Orthorhombic Sm2NiSi4 from first principles

The starting structure is that of Zr2CuSi4 (Cmcm), with Zr replaced by Sm, and Cu replaced by Ni.

Method
VASP relaxed the atoms and the lattice in PBE, with PBE PAW potentials (Si, Ni_pv, Sm_3), a 520 eV cutoff, Gaussian smearing of 0.1 eV and 7×7×7 k-points along the computed cell's own vectors. The spins are collinear and spin–orbit coupling is left out, so no moment has an orbital part. An atom's moment is the part within a sphere round it, so the atoms' moments needn't add up to the cell's.

Computing times, on virtual CPUs of a shared Intel Xeon server
Method | k-points | Work | Runs | Total CPU time
PBE (VASP) | 7×7×7 | 1 cell of 14 atoms, relaxed | 6 | 9.2 h
A total includes any relaxation, mostly from another method's geometry, and further runs for band edges, spin states, other properties or references, whose cells and meshes can differ.

The 4f electrons of Sm are frozen in the core, as in Sm³⁺, so no computed moment includes theirs. By Hund's rules the free ion has 0.71 μB, from spin and orbit together, and a crystal's field can lower that. The PBE formation energy is against the pure elements, each relaxed by the same method, and has no fitted corrections. In a test on known compounds, such values lay typically 0.05 eV per atom from measured enthalpies, and over 0.18 in one case of ten. It doesn't show whether the crystal is stable against other compounds.

Structure
The crystal is orthorhombic, Cmcm (No. 63), with a = 3.848 Å, b = 37.487 Å, c = 3.820 Å. These and the sites are of the conventional cell, and the computed one has 14 atoms.

Element | Site | Position | Spin moment in PBE, without the 4f electrons of Sm (μB)
Si | 4c | 0, 0.5181, 1/4 | 0.00
Si | 4c | 0, 0.3850, 1/4 | 0.00
Si | 4c | 0, 0.1159, 1/4 | 0.00
Si | 4c | 0, 0.2169, 3/4 | 0.00
Ni | 4c | 0, 0.2502, 1/4 | 0.00
Sm | 4c | 0, 0.6802, 1/4 | 0.00
Sm | 4c | 0, 0.0501, 3/4 | 0.00

Results
Net spin moment of the 14-atom cell, without the 4f electrons of Sm: PBE gives 0.00 μB
Formation energy: PBE gives −0.505 eV/atom
Volume: PBE gives 19.68 Å³ per atom

In PBE the state given has no atom with a moment of 0.1 μB or more, and no gap or one of under 0.1 eV. Its spins started with sizes of 1.5 μB on Ni. The crystal was first relaxed from a start with parallel spins, and two other patterns of signs were then tried at that geometry. Both ended with much the same moments as the first. An order that wasn't tried may lie lower. The relaxation kept the symmetry of the atoms and their starting spins. Any distortions of under 0.02 Å were then averaged out.